Relaxed structures: Si7C

In Si7C, one C atom in 4 was replaced by B or As. All runs used one cell of 32 atoms, in which the atoms and the lattice relaxed.

B substituting for C in Si7C (P-43m), 1 in 4, relaxed in PBE (VASP):
{"group": "I-43m", "cell": {"a": 10.422}, "sites": [["B", "2a", 0, 0, 0], ["C", "6b", 0, 0, 0.5], ["Si", "8c", 0.1163, 0.1163, 0.1163], ["Si", "24g", 0.0014, 0.2519, 0.2519], ["Si", "24g", 0.1109, 0.1109, 0.6123]]}

As substituting for C in Si7C (P-43m), 1 in 4, relaxed in PBE (VASP):
{"group": "I-43m", "cell": {"a": 10.525}, "sites": [["As", "2a", 0, 0, 0], ["C", "6b", 0, 0, 0.5], ["Si", "8c", 0.1372, 0.1372, 0.1372], ["Si", "24g", 0.0029, 0.2568, 0.7432], ["Si", "24g", 0.1094, 0.1094, 0.6112]]}
